Relaxed structures: HfPdSi

Films of HfPdSi with (010) faces were cut to different thicknesses. Each has the bulk's composition, and bare surfaces. The in-plane lattice was held at the bulk's, and all atoms relaxed.

The (010) surface of HfPdSi (Pnma), 3.9 Å film, relaxed in PBE (VASP):
12
Lattice="7.6082 0 0 0 6.6047 0 0 0 14.9407" pbc="T T F"
Pd 7.331 2.157 6.16
Pd 4.081 5.459 6.16
Si 4.014 1.464 6.341
Si 7.398 4.766 6.341
Hf 1.688 0.01 7.15
Hf 2.116 3.312 7.15
Hf 5.492 3.293 7.79
Hf 5.92 6.595 7.79
Si 0.21 1.838 8.599
Si 3.594 5.141 8.599
Pd 3.527 1.145 8.781
Pd 0.277 4.448 8.781

The (010) surface of HfPdSi (Pnma), 5.8 Å film, relaxed in PBE (VASP):
18
Lattice="7.6082 0 0 0 6.6047 0 0 0 16.8813" pbc="T T F"
Si 4.784 1.565 6.399
Si 6.628 4.868 6.399
Pd 7.173 2.369 6.547
Pd 4.239 5.671 6.547
Hf 2.572 3.09 6.675
Hf 1.232 6.393 6.675
Hf 6.195 0.136 8.441
Pd 3.31 1.002 8.441
Si 0.895 1.789 8.441
Hf 5.218 3.438 8.441
Pd 0.494 4.305 8.441
Si 2.909 5.091 8.441
Hf 2.572 3.09 10.207
Hf 1.232 6.393 10.207
Pd 7.173 2.369 10.335
Pd 4.239 5.671 10.335
Si 4.784 1.565 10.482
Si 6.628 4.868 10.482

The (010) surface of HfPdSi (Pnma), 7.8 Å film, relaxed in PBE (VASP):
24
Lattice="7.6082 0 0 0 6.6047 0 0 0 18.822" pbc="T T F"
Si 4.772 1.589 6.374
Si 6.641 4.891 6.374
Pd 7.176 2.396 6.57
Pd 4.236 5.698 6.57
Hf 2.559 3.053 6.694
Hf 1.245 6.355 6.694
Hf 6.236 0.164 8.351
Hf 5.177 3.466 8.351
Pd 3.301 1.001 8.49
Si 0.917 1.741 8.459
Pd 0.503 4.303 8.49
Si 2.887 5.043 8.459
Pd 7.105 2.302 10.332
Pd 4.307 5.604 10.332
Si 4.721 1.562 10.363
Si 6.691 4.864 10.363
Hf 2.432 3.139 10.471
Hf 1.372 6.441 10.471
Hf 6.363 0.249 12.128
Hf 5.049 3.552 12.128
Pd 3.372 0.907 12.252
Pd 0.432 4.209 12.252
Si 0.968 1.714 12.448
Si 2.837 5.016 12.448
